Relaxed structures: TaFeGe

Films of TaFeGe with (11-20) faces were cut to different thicknesses. Each has the bulk's composition, and bare surfaces. Indices refer to the conventional cell of the ordered crystal (P63mc). The in-plane lattice was held at the bulk's, and all atoms relaxed.

TaFeGe (P63mc), spin-polarized, relaxed in PBEsol:
{"group": "P6_3mc", "cell": {"a": 4.054, "c": 5.997}, "sites": [["Fe", "2b", "1/3", "2/3", 0.1588], ["Ge", "2b", "1/3", "2/3", 0.7517], ["Ta", "2a", 0, 0, 0.4988]]}

The (11-20) surface of TaFeGe (P63mc), 4.1 Å film, spin-polarized, relaxed in r2SCAN:
12
Lattice="5.9789 0 0 0 7.1502 0 0 0 15.027" pbc="T T F"
Fe 4.665 1.273 6.243
Ge 1.675 1.471 6.197
Ge 4.665 5.679 6.197
Fe 1.675 5.877 6.243
Ta 0.181 3.575 7.059
Ta 3.17 3.575 7.059
Ta 0.181 0 7.968
Ta 3.17 0 7.968
Ge 4.665 2.104 8.83
Fe 1.675 2.302 8.784
Fe 4.665 4.848 8.784
Ge 1.675 5.046 8.83

The (11-20) surface of TaFeGe (P63mc), 4.1 Å film, spin-polarized, relaxed in PBEsol:
12
Lattice="5.997 0 0 0 7.0219 0 0 0 15.027" pbc="T T F"
Ge 1.68 1.418 6.156
Ge 4.679 5.604 6.156
Fe 4.679 1.278 6.457
Fe 1.68 5.744 6.457
Ta 0.181 3.511 7.106
Ta 3.18 3.511 7.106
Ta 0.181 0 7.921
Ta 3.18 0 7.921
Fe 1.68 2.233 8.57
Fe 4.679 4.789 8.57
Ge 4.679 2.093 8.871
Ge 1.68 4.928 8.871

The (11-20) surface of TaFeGe (P63mc), 6.1 Å film, spin-polarized, relaxed in r2SCAN:
18
Lattice="5.9789 0 0 0 7.1502 0 0 0 17.054" pbc="T T F"
Ge 1.558 1.324 6.263
Ge 4.547 5.826 6.263
Fe 4.997 1.124 6.352
Fe 2.008 6.026 6.352
Ta 0.048 3.542 6.736
Ta 3.038 3.608 6.736
Ta 0.034 0.039 8.527
Fe 1.865 2.325 8.527
Ge 4.455 2.269 8.527
Fe 4.854 4.825 8.527
Ge 1.465 4.881 8.527
Ta 3.024 7.111 8.527
Ta 0.048 3.542 10.318
Ta 3.038 3.608 10.318
Fe 4.997 1.124 10.702
Fe 2.008 6.026 10.702
Ge 1.558 1.324 10.791
Ge 4.547 5.826 10.791

The (11-20) surface of TaFeGe (P63mc), 6.1 Å film, spin-polarized, relaxed in PBEsol (doubtful):
18
Lattice="5.997 0 0 0 7.0219 0 0 0 17.054" pbc="T T F"
Ge 1.558 1.233 6.344
Ge 4.557 5.789 6.344
Fe 5.005 1.166 6.439
Fe 2.007 5.856 6.439
Ta 0.063 3.448 6.763
Ta 3.062 3.574 6.763
Ta 5.994 0.068 8.527
Ge 4.419 2.205 8.527
Fe 1.951 2.343 8.527
Fe 4.95 4.679 8.527
Ge 1.42 4.817 8.527
Ta 2.996 6.954 8.527
Ta 0.063 3.448 10.291
Ta 3.062 3.574 10.291
Fe 5.005 1.166 10.615
Fe 2.007 5.856 10.615
Ge 1.558 1.233 10.71
Ge 4.557 5.789 10.71

The (11-20) surface of TaFeGe (P63mc), 8.1 Å film, spin-polarized, relaxed in r2SCAN:
24
Lattice="5.9789 0 0 0 7.1502 0 0 0 19.081" pbc="T T F"
Ge 1.723 1.339 6.247
Ge 4.713 5.811 6.247
Fe 4.42 1.206 6.373
Fe 1.431 5.944 6.373
Ta 0.12 3.475 6.672
Ta 3.109 3.675 6.672
Ta 0.059 0.162 8.29
Ta 3.048 6.988 8.29
Fe 2.154 2.321 8.47
Fe 5.143 4.829 8.47
Ge 4.566 2.441 8.638
Ge 1.576 4.709 8.638
Ge 1.576 1.134 10.443
Ge 4.566 6.016 10.443
Fe 5.143 1.254 10.611
Fe 2.154 5.896 10.611
Ta 3.048 3.413 10.791
Ta 0.059 3.737 10.791
Ta 3.109 0.1 12.409
Ta 0.12 7.05 12.409
Fe 1.431 2.369 12.708
Fe 4.42 4.781 12.708
Ge 4.713 2.236 12.834
Ge 1.723 4.914 12.834

The (11-20) surface of TaFeGe (P63mc), 8.1 Å film, spin-polarized, relaxed in PBEsol (doubtful):
24
Lattice="5.997 0 0 0 7.0219 0 0 0 19.081" pbc="T T F"
Ge 1.508 1.247 6.362
Ge 4.506 5.775 6.362
Fe 4.952 1.183 6.453
Fe 1.953 5.839 6.453
Ta 0.066 3.514 6.706
Ta 3.064 3.508 6.706
Ta 0.002 0.007 8.437
Ta 3 7.015 8.437
Fe 2.059 2.368 8.524
Fe 5.058 4.654 8.524
Ge 4.494 2.313 8.596
Ge 1.496 4.709 8.596
Ge 1.496 1.198 10.485
Ge 4.494 5.824 10.485
Fe 5.058 1.143 10.557
Ta 0.002 3.518 10.644
Ta 3 3.504 10.644
Fe 2.059 5.879 10.557
Ta 0.066 0.003 12.375
Ta 3.064 7.019 12.375
Fe 1.953 2.328 12.628
Fe 4.952 4.694 12.628
Ge 4.506 2.264 12.719
Ge 1.508 4.758 12.719
